Relaxed structures: Al6As5Sb

One point defect at a time was put into Al6As5Sb: Al vacancy (site 3 of 4); Sb-on-As antisite (site 2 of 3); Al-on-Sb antisite. The perfect cell has 72 atoms. Its lattice was held, and the atoms relaxed.

Al6As5Sb (Pmm2), relaxed in r2SCAN+D3(BJ):
{"group": "Pmm2", "cell": {"a": 4.054, "b": 12.185, "c": 5.724}, "sites": [["Al", "1a", 0, 0, 0.9951], ["Al", "1d", 0.5, 0.5, 0.5315], ["Al", "2g", 0, 0.3211, 0.9931], ["Al", "2h", 0.5, 0.1637, 0.4947], ["As", "1c", 0.5, 0, 0.7482], ["As", "2g", 0, 0.1613, 0.2501], ["As", "2h", 0.5, 0.326, 0.7504], ["Sb", "1b", 0, 0.5, 0.2488]]}

A neutral Al vacancy (site 3 of 4) in Al6As5Sb (Pmm2), 72-atom cell, relaxed in r2SCAN:
{"group": "Pmm2", "cell": {"a": 12.22, "b": 12.238, "c": 11.501}, "sites": [["Al", "1a", 0, 0, 0.9977], ["Al", "1d", 0.5, 0.5, 0.2683], ["Al", "1d", 0.5, 0.5, 0.7659], ["Al", "2e", 0.3295, 0, 0.4972], ["Al", "2e", 0.3336, 0, 0.9974], ["Al", "2f", 0.1659, 0.5, 0.7667], ["Al", "2f", 0.1661, 0.5, 0.2689], ["Al", "2g", 0, 0.3122, 0.4974], ["Al", "2g", 0, 0.3203, 0.9968], ["Al", "2h", 0.5, 0.1632, 0.2474], ["Al", "2h", 0.5, 0.1633, 0.7465], ["Al", "4i", 0.1634, 0.1625, 0.746], ["Al", "4i", 0.167, 0.1606, 0.2481], ["Al", "4i", 0.3326, 0.3194, 0.4969], ["Al", "4i", 0.3334, 0.3209, 0.9962], ["As", "1c", 0.5, 0, 0.3747], ["As", "1c", 0.5, 0, 0.8736], ["As", "2e", 0.1648, 0, 0.3747], ["As", "2e", 0.167, 0, 0.8749], ["As", "2g", 0, 0.1511, 0.6228], ["As", "2g", 0, 0.1613, 0.1253], ["As", "2h", 0.5, 0.3256, 0.3758], ["As", "2h", 0.5, 0.3264, 0.8742], ["As", "4i", 0.1662, 0.3248, 0.375], ["As", "4i", 0.1665, 0.3261, 0.875], ["As", "4i", 0.3325, 0.1608, 0.6259], ["As", "4i", 0.3341, 0.1616, 0.1244], ["Sb", "1b", 0, 0.5, 0.1243], ["Sb", "1b", 0, 0.5, 0.6211], ["Sb", "2f", 0.3328, 0.5, 0.6228], ["Sb", "2f", 0.333, 0.5, 0.1247]]}

A neutral Al vacancy (site 3 of 4) in Al6As5Sb (Pmm2), 72-atom cell, relaxed in PBEsol:
{"group": "Pmm2", "cell": {"a": 12.208, "b": 12.229, "c": 11.482}, "sites": [["Al", "1a", 0, 0, 0.9977], ["Al", "1d", 0.5, 0.5, 0.2678], ["Al", "1d", 0.5, 0.5, 0.7669], ["Al", "2e", 0.3282, 0, 0.4953], ["Al", "2e", 0.3336, 0, 0.9974], ["Al", "2f", 0.1653, 0.5, 0.7667], ["Al", "2f", 0.1657, 0.5, 0.2697], ["Al", "2g", 0, 0.3098, 0.4984], ["Al", "2g", 0, 0.3197, 0.9969], ["Al", "2h", 0.5, 0.1629, 0.2473], ["Al", "2h", 0.5, 0.1632, 0.7461], ["Al", "4i", 0.1622, 0.1617, 0.7445], ["Al", "4i", 0.1667, 0.1583, 0.2498], ["Al", "4i", 0.3325, 0.3192, 0.4969], ["Al", "4i", 0.3327, 0.3202, 0.9962], ["As", "1c", 0.5, 0, 0.375], ["As", "1c", 0.5, 0, 0.8736], ["As", "2e", 0.1568, 0, 0.381], ["As", "2e", 0.167, 0, 0.8748], ["As", "2g", 0, 0.1427, 0.6182], ["As", "2g", 0, 0.161, 0.1262], ["As", "2h", 0.5, 0.3257, 0.3756], ["As", "2h", 0.5, 0.3259, 0.8747], ["As", "4i", 0.1659, 0.3242, 0.375], ["As", "4i", 0.1659, 0.3254, 0.874], ["As", "4i", 0.3323, 0.1601, 0.6257], ["As", "4i", 0.3334, 0.1611, 0.1252], ["Sb", "1b", 0, 0.5, 0.1238], ["Sb", "1b", 0, 0.5, 0.6193], ["Sb", "2f", 0.3323, 0.5, 0.1241], ["Sb", "2f", 0.3329, 0.5, 0.6226]]}

A neutral Al vacancy (site 3 of 4) in Al6As5Sb (Pmm2), 72-atom cell, relaxed in r2SCAN+D3(BJ):
{"group": "Pmm2", "cell": {"a": 12.163, "b": 12.185, "c": 11.447}, "sites": [["Al", "1a", 0, 0, 0.9977], ["Al", "1d", 0.5, 0.5, 0.2681], ["Al", "1d", 0.5, 0.5, 0.7663], ["Al", "2e", 0.3291, 0, 0.4969], ["Al", "2e", 0.3336, 0, 0.9975], ["Al", "2f", 0.1658, 0.5, 0.7666], ["Al", "2f", 0.166, 0.5, 0.269], ["Al", "2g", 0, 0.3115, 0.4975], ["Al", "2g", 0, 0.3201, 0.9966], ["Al", "2h", 0.5, 0.1632, 0.2474], ["Al", "2h", 0.5, 0.1633, 0.7465], ["Al", "4i", 0.1632, 0.1622, 0.7455], ["Al", "4i", 0.1667, 0.1601, 0.2486], ["Al", "4i", 0.3326, 0.3195, 0.4969], ["Al", "4i", 0.3331, 0.3207, 0.9962], ["As", "1c", 0.5, 0, 0.3747], ["As", "1c", 0.5, 0, 0.8738], ["As", "2e", 0.1625, 0, 0.3763], ["As", "2e", 0.1671, 0, 0.875], ["As", "2g", 0, 0.1487, 0.6215], ["As", "2g", 0, 0.1613, 0.1254], ["As", "2h", 0.5, 0.3256, 0.3757], ["As", "2h", 0.5, 0.3262, 0.8745], ["As", "4i", 0.1662, 0.3248, 0.375], ["As", "4i", 0.1663, 0.3258, 0.8746], ["As", "4i", 0.3325, 0.1607, 0.6259], ["As", "4i", 0.3338, 0.1615, 0.1247], ["Sb", "1b", 0, 0.5, 0.124], ["Sb", "1b", 0, 0.5, 0.6206], ["Sb", "2f", 0.3328, 0.5, 0.1245], ["Sb", "2f", 0.3329, 0.5, 0.6228]]}

A neutral Sb-on-As antisite (site 2 of 3) in Al6As5Sb (Pmm2), 72-atom cell, relaxed in r2SCAN:
72
Lattice="0 0 11.5015 12.2204 0 0 0 12.2383 0" pbc="T T T"
Sb 0 1.982 1.441
As 4.098 1.975 1.434
As 8.122 1.975 1.434
Sb 0 6.138 1.439
Sb 4.072 6.118 1.432
Sb 8.149 6.118 1.432
As 0 10.241 1.439
As 4.071 10.265 1.438
As 8.149 10.265 1.438
Al 6.11 2.004 2.845
Al 2.039 10.236 2.845
Al 6.11 10.241 2.839
Al 10.181 10.236 2.845
Al 2.148 2.005 2.932
Al 10.072 2.005 2.932
Al 6.11 6.113 3.049
Al 2.041 6.116 3.057
Al 10.179 6.116 3.057
As 6.11 -0.001 4.304
As 6.11 3.99 4.318
As 2.039 8.247 4.312
As 6.11 8.248 4.293
As 10.182 8.247 4.312
As 2.057 12.217 4.337
As 10.163 12.217 4.337
As 2.059 4.01 4.355
As 10.162 4.01 4.355
Al 0 3.931 5.719
Al 4.092 3.944 5.736
Al 8.128 3.944 5.736
Al 0 8.307 5.702
Al 4.084 8.309 5.693
Al 8.136 8.309 5.693
Al 0 12.236 5.73
Al 4.089 12.224 5.743
Al 8.131 12.224 5.743
As 0 1.974 7.189
As 4.082 1.973 7.192
As 8.139 1.973 7.192
Sb 0 6.125 7.179
Sb 4.096 6.14 7.181
Sb 8.125 6.14 7.181
As 4.091 10.244 7.189
As 8.129 10.244 7.189
As 0 10.256 7.186
Al 2.04 2.003 8.588
Al 6.11 2.002 8.605
Al 10.18 2.003 8.588
Al 2.05 10.219 8.576
Al 6.11 10.223 8.61
Al 10.171 10.219 8.576
Al 2.052 6.138 8.781
Al 6.11 6.129 8.824
Al 10.168 6.138 8.781
As 2.062 4.012 10.027
As 10.158 4.012 10.027
As 2.058 12.219 10.02
As 10.163 12.219 10.02
As 6.11 3.992 10.07
As 2.036 8.248 10.066
As 6.11 8.249 10.088
As 10.184 8.248 10.066
As 6.11 12.235 10.057
Al 0 4.043 11.362
Al 0 12.134 11.386
Al 4.072 3.935 11.462
Al 8.148 3.935 11.462
Al 0 8.302 11.464
Al 4.067 8.308 11.467
Al 8.153 8.308 11.467
Al 4.072 12.234 11.473
Al 8.148 12.234 11.473

A neutral Sb-on-As antisite (site 2 of 3) in Al6As5Sb (Pmm2), 72-atom cell, relaxed in PBEsol:
72
Lattice="0 0 11.4818 12.2084 0 0 0 12.2292 0" pbc="T T T"
Sb 0 1.98 1.439
As 4.093 1.972 1.431
As 8.115 1.972 1.431
Sb 0 6.132 1.435
Sb 4.067 6.113 1.428
Sb 8.141 6.113 1.428
As 0 10.236 1.438
As 4.067 10.259 1.437
As 8.142 10.259 1.437
Al 6.104 2.002 2.839
Al 2.037 10.229 2.84
Al 6.104 10.234 2.833
Al 10.172 10.229 2.84
Al 2.146 2.003 2.928
Al 10.062 2.003 2.928
Al 6.104 6.107 3.044
Al 2.039 6.11 3.053
Al 10.169 6.11 3.053
As 6.104 0 4.296
As 2.057 4.008 4.349
As 6.104 3.986 4.31
As 10.152 4.008 4.349
As 2.036 8.241 4.303
As 6.104 8.242 4.282
As 10.172 8.241 4.303
As 2.055 12.207 4.33
As 10.154 12.207 4.33
Al 0 3.928 5.71
Al 4.089 3.941 5.729
Al 8.119 3.941 5.729
Al 0 8.301 5.694
Al 4.081 8.303 5.682
Al 8.127 8.303 5.682
Al 0 12.227 5.719
Al 4.086 12.214 5.732
Al 8.122 12.214 5.732
As 0 1.971 7.178
As 4.078 1.97 7.181
As 8.131 1.97 7.181
Sb 0 6.12 7.165
Sb 4.094 6.137 7.167
Sb 8.114 6.137 7.167
As 4.088 10.237 7.178
As 8.12 10.237 7.178
As 0 10.25 7.175
Al 2.038 2.001 8.572
Al 6.104 2.001 8.591
Al 10.171 2.001 8.572
Al 2.048 10.21 8.56
Al 6.104 10.215 8.597
Al 10.16 10.21 8.56
Al 2.051 6.134 8.765
Al 6.104 6.125 8.813
Al 10.157 6.134 8.765
As 2.062 4.009 10.008
As 10.147 4.009 10.008
As 2.034 8.242 10.049
As 10.175 8.242 10.049
As 2.056 12.21 10.001
As 6.104 12.226 10.041
As 10.152 12.21 10.001
As 6.104 3.989 10.054
As 6.104 8.243 10.074
Al 0 4.039 11.342
Al 4.067 3.932 11.443
Al 8.141 3.932 11.443
Al 0 8.296 11.446
Al 4.062 8.302 11.449
Al 8.146 8.302 11.449
Al 0 12.125 11.364
Al 4.068 12.225 11.452
Al 8.141 12.225 11.452

A neutral Sb-on-As antisite (site 2 of 3) in Al6As5Sb (Pmm2), 72-atom cell, relaxed in r2SCAN+D3(BJ):
72
Lattice="0 0 11.4472 12.1634 0 0 0 12.1847 0" pbc="T T T"
Sb 0 1.973 1.434
As 4.079 1.966 1.427
As 8.084 1.966 1.427
Sb 0 6.111 1.431
Sb 4.052 6.091 1.424
Sb 8.111 6.091 1.424
As 0 10.197 1.433
As 4.052 10.221 1.432
As 8.112 10.221 1.432
Al 6.082 1.995 2.831
Al 2.03 10.192 2.831
Al 6.082 10.197 2.825
Al 10.134 10.192 2.831
Al 2.139 1.996 2.919
Al 10.024 1.996 2.919
Al 2.032 6.089 3.045
Al 6.082 6.086 3.037
Al 10.131 6.089 3.045
As 6.082 0 4.283
As 2.049 3.992 4.336
As 6.082 3.972 4.297
As 10.114 3.992 4.336
As 2.029 8.212 4.291
As 6.082 8.213 4.271
As 10.134 8.212 4.291
As 2.047 12.163 4.317
As 10.116 12.163 4.317
Al 0 3.913 5.692
Al 4.073 3.926 5.71
Al 8.09 3.926 5.71
Al 0 8.271 5.675
Al 4.065 8.273 5.666
Al 8.098 8.273 5.666
Al 0 12.182 5.702
Al 4.071 12.17 5.715
Al 8.093 12.17 5.715
Sb 0 6.098 7.144
Sb 4.077 6.113 7.146
Sb 8.086 6.113 7.146
As 0 1.965 7.156
As 4.063 1.963 7.159
As 8.101 1.963 7.159
As 0 10.212 7.152
As 4.072 10.2 7.156
As 8.091 10.2 7.156
Al 2.03 1.994 8.547
Al 10.133 1.994 8.547
Al 2.04 10.174 8.535
Al 10.123 10.174 8.535
Al 6.082 1.993 8.565
Al 6.082 10.178 8.57
Al 2.043 6.111 8.741
Al 10.121 6.111 8.741
Al 6.082 6.103 8.786
As 2.054 3.994 9.979
As 6.082 3.974 10.023
As 10.11 3.994 9.979
As 2.027 8.213 10.018
As 6.082 8.214 10.042
As 10.137 8.213 10.018
As 2.049 12.165 9.972
As 6.082 12.181 10.01
As 10.115 12.165 9.972
Al 0 4.025 11.307
Al 0 12.081 11.331
Al 4.053 3.917 11.408
Al 8.111 3.917 11.408
Al 0 8.266 11.41
Al 4.048 8.272 11.414
Al 8.115 8.272 11.414
Al 4.053 12.18 11.418
Al 8.11 12.18 11.418

A neutral Al-on-Sb antisite in Al6As5Sb (Pmm2), 72-atom cell, spin-polarized, relaxed in r2SCAN:
{"group": "Pmm2", "cell": {"a": 12.22, "b": 12.238, "c": 11.501}, "sites": [["Al", "1a", 0, 0, 0.4969], ["Al", "1a", 0, 0, 0.9966], ["Al", "1b", 0, 0.5, 0.1095], ["Al", "1d", 0.5, 0.5, 0.2626], ["Al", "1d", 0.5, 0.5, 0.7664], ["Al", "2e", 0.3333, 0, 0.9982], ["Al", "2e", 0.3344, 0, 0.4966], ["Al", "2f", 0.1471, 0.5, 0.2756], ["Al", "2f", 0.1668, 0.5, 0.7652], ["Al", "2g", 0, 0.3186, 0.5001], ["Al", "2g", 0, 0.3226, 0.9934], ["Al", "2h", 0.5, 0.164, 0.2463], ["Al", "2h", 0.5, 0.1644, 0.7489], ["Al", "4i", 0.1659, 0.1635, 0.2469], ["Al", "4i", 0.168, 0.1625, 0.7463], ["Al", "4i", 0.3312, 0.3218, 0.9968], ["Al", "4i", 0.334, 0.3216, 0.4964], ["As", "1c", 0.5, 0, 0.3722], ["As", "1c", 0.5, 0, 0.8749], ["As", "2e", 0.1668, 0, 0.3739], ["As", "2e", 0.1674, 0, 0.8743], ["As", "2g", 0, 0.1592, 0.6269], ["As", "2g", 0, 0.1621, 0.1238], ["As", "2h", 0.5, 0.3268, 0.3734], ["As", "2h", 0.5, 0.3274, 0.878], ["As", "4i", 0.1653, 0.324, 0.3777], ["As", "4i", 0.1673, 0.3249, 0.8724], ["As", "4i", 0.3328, 0.1618, 0.125], ["As", "4i", 0.3347, 0.1612, 0.6242], ["Sb", "1b", 0, 0.5, 0.6243], ["Sb", "2f", 0.3201, 0.5, 0.1277], ["Sb", "2f", 0.3338, 0.5, 0.6244]]}

A neutral Al-on-Sb antisite in Al6As5Sb (Pmm2), 72-atom cell, spin-polarized, relaxed in PBEsol:
{"group": "Pmm2", "cell": {"a": 12.208, "b": 12.229, "c": 11.482}, "sites": [["Al", "1a", 0, 0, 0.4966], ["Al", "1a", 0, 0, 0.9961], ["Al", "1b", 0, 0.5, 0.1064], ["Al", "1d", 0.5, 0.5, 0.2609], ["Al", "1d", 0.5, 0.5, 0.7667], ["Al", "2e", 0.3334, 0, 0.9983], ["Al", "2e", 0.3347, 0, 0.4965], ["Al", "2f", 0.1433, 0.5, 0.2761], ["Al", "2f", 0.1664, 0.5, 0.7653], ["Al", "2g", 0, 0.318, 0.5004], ["Al", "2g", 0, 0.3213, 0.9932], ["Al", "2h", 0.5, 0.1641, 0.2463], ["Al", "2h", 0.5, 0.1647, 0.7493], ["Al", "4i", 0.166, 0.1634, 0.247], ["Al", "4i", 0.1683, 0.1623, 0.746], ["Al", "4i", 0.3309, 0.3224, 0.9973], ["Al", "4i", 0.3342, 0.3219, 0.4963], ["As", "1c", 0.5, 0, 0.3719], ["As", "1c", 0.5, 0, 0.8749], ["As", "2e", 0.167, 0, 0.3741], ["As", "2e", 0.1677, 0, 0.8743], ["As", "2g", 0, 0.1586, 0.6273], ["As", "2g", 0, 0.1615, 0.1241], ["As", "2h", 0.5, 0.3273, 0.3729], ["As", "2h", 0.5, 0.3277, 0.8787], ["As", "4i", 0.1652, 0.3239, 0.3777], ["As", "4i", 0.1672, 0.3247, 0.8722], ["As", "4i", 0.3329, 0.1619, 0.1251], ["As", "4i", 0.335, 0.1612, 0.6242], ["Sb", "1b", 0, 0.5, 0.6236], ["Sb", "2f", 0.3177, 0.5, 0.1288], ["Sb", "2f", 0.3337, 0.5, 0.6245]]}

A neutral Al-on-Sb antisite in Al6As5Sb (Pmm2), 72-atom cell, spin-polarized, relaxed in r2SCAN+D3(BJ):
{"group": "Pmm2", "cell": {"a": 12.163, "b": 12.185, "c": 11.447}, "sites": [["Al", "1a", 0, 0, 0.4968], ["Al", "1a", 0, 0, 0.9964], ["Al", "1b", 0, 0.5, 0.1088], ["Al", "1d", 0.5, 0.5, 0.2623], ["Al", "1d", 0.5, 0.5, 0.7666], ["Al", "2e", 0.3333, 0, 0.9982], ["Al", "2e", 0.3344, 0, 0.4966], ["Al", "2f", 0.1461, 0.5, 0.2758], ["Al", "2f", 0.1667, 0.5, 0.7654], ["Al", "2g", 0, 0.3184, 0.5003], ["Al", "2g", 0, 0.3223, 0.9933], ["Al", "2h", 0.5, 0.1639, 0.2463], ["Al", "2h", 0.5, 0.1645, 0.7489], ["Al", "4i", 0.1659, 0.1635, 0.2469], ["Al", "4i", 0.1681, 0.1625, 0.7462], ["Al", "4i", 0.3311, 0.3219, 0.997], ["Al", "4i", 0.3341, 0.3216, 0.4963], ["As", "1c", 0.5, 0, 0.3722], ["As", "1c", 0.5, 0, 0.8749], ["As", "2e", 0.1669, 0, 0.374], ["As", "2e", 0.1675, 0, 0.8743], ["As", "2g", 0, 0.159, 0.627], ["As", "2g", 0, 0.1619, 0.1238], ["As", "2h", 0.5, 0.3268, 0.3732], ["As", "2h", 0.5, 0.3274, 0.8782], ["As", "4i", 0.1653, 0.3239, 0.3777], ["As", "4i", 0.1673, 0.3248, 0.8723], ["As", "4i", 0.3329, 0.1618, 0.1251], ["As", "4i", 0.3347, 0.1612, 0.6242], ["Sb", "1b", 0, 0.5, 0.6241], ["Sb", "2f", 0.3196, 0.5, 0.128], ["Sb", "2f", 0.3338, 0.5, 0.6243]]}
